Computed properties of Cr5Sn (Cmmm)

Cr5Sn was built from Cr5Si (Cmmm) by replacing Si by Sn.

How was it computed?
Structure relaxed by r2SCAN in the program VASP. Also run on that structure: RPA@r2SCAN (VASP). Relaxed separately: the machine-learned potential SevenNet-l3i5.

Computing times, on virtual CPUs of a shared Intel Xeon server
Method | k-points | One run
r2SCAN (VASP) | 11×11×10 | not given
r2SCAN (GPAW) | 11×11×10 | 8.6 min on 8 CPUs
HSE06 (VASP) | 6×6×6 | not given
RPA@r2SCAN (VASP) | n/a | not given
SevenNet-l3i5 | n/a | under 1 s on 1 CPU
One run is the wall time to compute the 6-atom cell from scratch, at fixed geometry with those k-points, plus any analysis of its bands, orbitals and charges, which differs between methods. The RPA's time for a cell covers about twenty starts of its program, on the primitive cell and several k-meshes, which count as one run.

The properties listed below are for a state with no moment on Cr. The RPA's numerical error is about 5 meV per atom in a crystal with a clear gap and 15 in one without, or at times three times that, so it doesn't resolve smaller differences. Its formation energies count from magnetic elements whose own energies can be 0.1 to 0.2 eV per atom off.

What does the calculation predict?
Formation energy (eV/atom): r2SCAN gives 0.422, RPA@r2SCAN gives 0.141, SevenNet-l3i5 gives 0.119
Volume per atom (Å³): r2SCAN gives 12.69, SevenNet-l3i5 gives 13.11
Bulk modulus (GPa): SevenNet-l3i5 gives 191

It has no band gap in r2SCAN.

What is known of its stability?
At 0 K, SevenNet-l3i5 finds it unstable, with imaginary vibration in a supercell of 48 atoms (down to 74i cm⁻¹). In r2SCAN it is unstable against its elements.

Where are the atoms?
The crystal is orthorhombic (Cmmm). Its primitive cell in JSON:
{"lattice_angstrom": [[2.045, -4.5093, 0.0], [2.045, 4.5093, 0.0], [0.0, 0.0, 4.1281]], "species": ["Sn", "Cr", "Cr", "Cr", "Cr", "Cr"], "fractional": [[0.5, 0.5, 0.5], [0.0, 0.0, 0.0], [0.6793, 0.3207, 0.0], [0.3207, 0.6793, 0.0], [0.8184, 0.1816, 0.5], [0.1816, 0.8184, 0.5]]}